Crystal record: Na2Te2AsPO10 (P1)

Na2Te2AsPO10 was derived from NaTePO5 (P-1) by replacing 50% of the P by As in an ordered pattern.

How was it computed?
VASP relaxed the cell in r2SCAN, with PBE PAW potentials (O, Na_pv, P, As, Te), a 520 eV cutoff, Gaussian smearing of 0.02 eV. A copy was also relaxed with the hybrid HSE06 (VASP).

Computing times, on virtual CPUs of a shared Intel Xeon server
Method | k-points | One run
r2SCAN (VASP) | 6×5×4 | not given
SCAN (GPAW) | 6×5×4 | 12 min on 8 CPUs
r2SCAN-L (VASP) | 6×5×4 | not given
HSE06 (VASP) | 2×2×2 | not given
LC-ωPBE (VASP) | 3×3×3 | not given
One run is the wall time to compute the 16-atom cell from scratch, at fixed geometry with those k-points, plus any analysis of its bands, orbitals and charges, which differs between methods. Semilocal runs correct the energies, forces and stresses of HSE06 (VASP) for a coarse k-mesh, and a single run's time leaves them out.

Spin-orbit coupling is left out of the properties listed below, though the crystal holds Te. The formation energy's elemental references include orthorhombic P. Optical values are for the mean permittivity over polarisations, from direct transitions, broadened by 0.1 eV or more, and lack excitons, local fields and phonons. They have a k-mesh of their own (8×8×6), which can leave them a few per cent off. The onset of absorption is not the band gap. In tests on known crystals, it was typically 23% too low in PBEsol and 8% too low in r2SCAN. The HSE06 k-mesh is coarse, which can put its gap about 0.1 eV off.

Where are the atoms?
The crystal is triclinic (P1). Its primitive cell in POSCAR format:
Na2Te2AsPO10
1.0
5.6912 -0.0143 -0.1161
-2.2856 6.1831 0.0474
-1.9027 -2.3047 6.276
O Na As P Te
10 2 1 1 2
Direct
0.0357 0.6483 0.2355
0.9305 0.35 0.7684
0.0399 0.1991 0.4093
0.9558 0.786 0.5682
0.2613 0.917 0.9677
0.7402 0.0694 0.0198
0.3937 0.6274 0.6984
0.6315 0.3891 0.299
0.3918 0.2755 0.8225
0.6193 0.722 0.2017
0.1769 0.3705 0.1377
0.8282 0.6491 0.8825
0.1705 0.362 0.677
0.8231 0.6369 0.3239
0.3905 0.9513 0.7448
0.6112 0.0463 0.2435

What does the calculation predict?
Property | r2SCAN | HSE06
Band gap (eV) | 4.02 | 4.94
Formation energy (eV/atom) | −1.738 | −1.637
Volume per atom (Å³) | 13.71 | 14.38
Onset of strong absorption (10 per μm), in eV | 4.42 | n/a

In r2SCAN the gap is nearly direct; the valence edge is mainly O p; the conduction edge is mainly Te p and O p. The hybrid LC-ωPBE in the program VASP disagrees on the onset of strong absorption (10 per μm), giving 10.33 eV.

What is known of its stability?
At 0 K, the machine-learned potential MACE-MPA-0 finds no imaginary vibration in a supercell of 64 atoms. Its r2SCAN energy of mixing from NaTePO5 and NaTeAsO5 in the P-1 structure is +4 meV/atom.